Relaxed structures: TiNi2Cu

The amount of Pt in TiNi2Cu was varied, by putting it in place of one Ni atom in cells of 32, 16 and 8 atoms. In each cell the atoms and the lattice relaxed.

TiNi2Cu (P4/mmm), relaxed in rev-vdW-DF2 (Quantum ESPRESSO):
{"group": "P4/mmm", "cell": {"a": 3.05, "c": 5.188}, "sites": [["Cu", "1b", 0, 0, 0.5], ["Ni", "2h", 0.5, 0.5, 0.2555], ["Ti", "1a", 0, 0, 0]]}

TiNi2Cu (P4/mmm), relaxed in r2SCAN+SOC (our DFT code):
{"group": "P4/mmm", "cell": {"a": 3.04, "c": 5.195}, "sites": [["Cu", "1b", 0, 0, 0.5], ["Ni", "2h", 0.5, 0.5, 0.2565], ["Ti", "1a", 0, 0, 0]]}

TiNi2Cu (P4/mmm), relaxed in HSE06 (our DFT code):
{"group": "P4/mmm", "cell": {"a": 3.048, "c": 5.198}, "sites": [["Cu", "1b", 0, 0, 0.5], ["Ni", "2h", 0.5, 0.5, 0.2531], ["Ti", "1a", 0, 0, 0]]}

Pt substituting for Ni in TiNi2Cu (P4/mmm), 6.25% Pt, relaxed in r2SCAN (our DFT code):
{"group": "I4mm", "cell": {"a": 8.636, "c": 10.449}, "sites": [["Cu", "8d", 0, 0.2508, 0.9993], ["Cu", "8d", 0, 0.2593, 0.5028], ["Ni", "2a", 0, 0, 0.1169], ["Ni", "2a", 0, 0, 0.6237], ["Ni", "2a", 0, 0, 0.8783], ["Ni", "4b", 0, 0.5, 0.1225], ["Ni", "4b", 0, 0.5, 0.3767], ["Ni", "8c", 0.2494, 0.2494, 0.8783], ["Ni", "8c", 0.2494, 0.2494, 0.122], ["Pt", "2a", 0, 0, 0.3798], ["Ti", "8d", 0, 0.2488, 0.751], ["Ti", "8d", 0, 0.2538, 0.2472]]}

Pt substituting for Ni in TiNi2Cu (P4/mmm), 6.25% Pt, relaxed in PBEsol (our DFT code):
{"group": "I4mm", "cell": {"a": 8.606, "c": 10.389}, "sites": [["Cu", "8d", 0, 0.2506, 0.9993], ["Cu", "8d", 0, 0.2588, 0.5029], ["Ni", "2a", 0, 0, 0.1175], ["Ni", "2a", 0, 0, 0.624], ["Ni", "2a", 0, 0, 0.8781], ["Ni", "4b", 0, 0.5, 0.1226], ["Ni", "4b", 0, 0.5, 0.3766], ["Ni", "8c", 0.2495, 0.2495, 0.1222], ["Ni", "8c", 0.2497, 0.2497, 0.8781], ["Pt", "2a", 0, 0, 0.3796], ["Ti", "8d", 0, 0.2489, 0.751], ["Ti", "8d", 0, 0.2539, 0.2472]]}

Pt substituting for Ni in TiNi2Cu (P4/mmm), 6.25% Pt, relaxed in r2SCAN+SOC (our DFT code):
{"group": "I4mm", "cell": {"a": 8.636, "c": 10.448}, "sites": [["Cu", "8d", 0, 0.2507, 0.9993], ["Cu", "8d", 0, 0.2592, 0.5028], ["Ni", "2a", 0, 0, 0.117], ["Ni", "2a", 0, 0, 0.6236], ["Ni", "2a", 0, 0, 0.8783], ["Ni", "4b", 0, 0.5, 0.1224], ["Ni", "4b", 0, 0.5, 0.3768], ["Ni", "8c", 0.2495, 0.2495, 0.122], ["Ni", "8c", 0.2495, 0.2495, 0.8783], ["Pt", "2a", 0, 0, 0.3799], ["Ti", "8d", 0, 0.2489, 0.751], ["Ti", "8d", 0, 0.2537, 0.2473]]}

Pt substituting for Ni in TiNi2Cu (P4/mmm), 6.25% Pt, relaxed in HSE06 (our DFT code):
{"group": "I4mm", "cell": {"a": 8.655, "c": 10.457}, "sites": [["Cu", "8d", 0, 0.2504, 0.9993], ["Cu", "8d", 0, 0.259, 0.5028], ["Ni", "2a", 0, 0, 0.1188], ["Ni", "2a", 0, 0, 0.6249], ["Ni", "2a", 0, 0, 0.8764], ["Ni", "4b", 0, 0.5, 0.1242], ["Ni", "4b", 0, 0.5, 0.3749], ["Ni", "8c", 0.2496, 0.2496, 0.1239], ["Ni", "8c", 0.2499, 0.2499, 0.8763], ["Pt", "2a", 0, 0, 0.3788], ["Ti", "8d", 0, 0.2488, 0.7513], ["Ti", "8d", 0, 0.2537, 0.2471]]}

Pt substituting for Ni in TiNi2Cu (P4/mmm), 12.5% Pt, relaxed in r2SCAN (our DFT code):
{"group": "I4mm", "cell": {"a": 6.135, "c": 10.499}, "sites": [["Cu", "8c", 0.2399, 0.2399, 0.498], ["Ni", "2a", 0, 0, 0.3785], ["Ni", "2a", 0, 0, 0.6254], ["Ni", "2a", 0, 0, 0.8786], ["Ni", "4b", 0, 0.5, 0.1219], ["Ni", "4b", 0, 0.5, 0.3774], ["Pt", "2a", 0, 0, 0.12], ["Ti", "8c", 0.2468, 0.2468, 0.7518]]}

Pt substituting for Ni in TiNi2Cu (P4/mmm), 12.5% Pt, relaxed in PBEsol (our DFT code):
{"group": "I4mm", "cell": {"a": 6.111, "c": 10.441}, "sites": [["Cu", "8c", 0.2403, 0.2403, 0.498], ["Ni", "2a", 0, 0, 0.3781], ["Ni", "2a", 0, 0, 0.6254], ["Ni", "2a", 0, 0, 0.8784], ["Ni", "4b", 0, 0.5, 0.122], ["Ni", "4b", 0, 0.5, 0.3773], ["Pt", "2a", 0, 0, 0.1202], ["Ti", "8c", 0.2468, 0.2468, 0.7518]]}

Pt substituting for Ni in TiNi2Cu (P4/mmm), 12.5% Pt, relaxed in r2SCAN+SOC (our DFT code):
{"group": "I4mm", "cell": {"a": 6.133, "c": 10.502}, "sites": [["Cu", "8c", 0.2402, 0.2402, 0.498], ["Ni", "2a", 0, 0, 0.3785], ["Ni", "2a", 0, 0, 0.6253], ["Ni", "2a", 0, 0, 0.8787], ["Ni", "4b", 0, 0.5, 0.1218], ["Ni", "4b", 0, 0.5, 0.3774], ["Pt", "2a", 0, 0, 0.1199], ["Ti", "8c", 0.2469, 0.2469, 0.7517]]}

Pt substituting for Ni in TiNi2Cu (P4/mmm), 12.5% Pt, relaxed in HSE06 (our DFT code):
{"group": "I4mm", "cell": {"a": 6.144, "c": 10.517}, "sites": [["Cu", "8c", 0.2404, 0.2404, 0.498], ["Ni", "2a", 0, 0, 0.3768], ["Ni", "2a", 0, 0, 0.6274], ["Ni", "2a", 0, 0, 0.8775], ["Ni", "4b", 0, 0.5, 0.124], ["Ni", "4b", 0, 0.5, 0.3753], ["Pt", "2a", 0, 0, 0.121], ["Ti", "8c", 0.247, 0.247, 0.7516]]}

Pt substituting for Ni in TiNi2Cu (P4/mmm), 25% Pt, relaxed in r2SCAN (our DFT code):
8
Lattice="3.0987 3.0987 0 3.0987 -3.0987 0 3.0987 0 -5.2878" pbc="T T T"
Ni 4.648 -1.549 -3.941
Pt 4.648 1.549 -3.943
Cu 3.099 0 -2.588
Cu 6.197 0 -2.588
Ni 4.648 -1.549 -1.406
Ni 4.648 1.549 -1.322
Ti 3.099 0 -0.038
Ti 6.197 0 -0.038

Pt substituting for Ni in TiNi2Cu (P4/mmm), 25% Pt, relaxed in PBEsol (our DFT code):
8
Lattice="3.086 3.086 0 3.086 -3.086 0 3.086 0 -5.258" pbc="T T T"
Ni 4.629 -1.543 -3.919
Pt 4.629 1.543 -3.921
Cu 3.086 0 -2.575
Cu 6.172 0 -2.575
Ni 4.629 -1.543 -1.394
Ni 4.629 1.543 -1.314
Ti 3.086 0 -0.038
Ti 6.172 0 -0.038

Pt substituting for Ni in TiNi2Cu (P4/mmm), 25% Pt, relaxed in rev-vdW-DF2 (Quantum ESPRESSO):
8
Lattice="3.1072 3.1072 0 3.1072 -3.1072 0 3.1072 0 -5.2796" pbc="T T T"
Ni 4.661 -1.554 -3.94
Pt 4.661 1.554 -3.94
Cu 3.107 0 -2.584
Cu 6.214 0 -2.584
Ni 4.661 -1.554 -1.402
Ni 4.661 1.554 -1.312
Ti 3.107 0 -0.038
Ti 6.214 0 -0.038

Pt substituting for Ni in TiNi2Cu (P4/mmm), 25% Pt, relaxed in r2SCAN+SOC (our DFT code):
8
Lattice="3.0979 3.0979 0 3.0979 -3.0979 0 3.0979 0 -5.2872" pbc="T T T"
Ni 4.647 -1.549 -3.939
Pt 4.647 1.549 -3.941
Cu 3.098 0 -2.589
Cu 6.196 0 -2.589
Ni 4.647 -1.549 -1.405
Ni 4.647 1.549 -1.325
Ti 3.098 0 -0.037
Ti 6.196 0 -0.037

Pt substituting for Ni in TiNi2Cu (P4/mmm), 25% Pt, relaxed in HSE06 (our DFT code):
8
Lattice="3.1025 3.1025 0 3.1025 -3.1025 0 3.1025 0 -5.294" pbc="T T T"
Ni 4.654 -1.551 -3.967
Pt 4.654 1.551 -3.959
Cu 3.103 0 -2.594
Cu 6.205 0 -2.594
Ni 4.654 -1.551 -1.385
Ni 4.654 1.551 -1.314
Ti 3.103 0 -0.034
Ti 6.205 0 -0.034
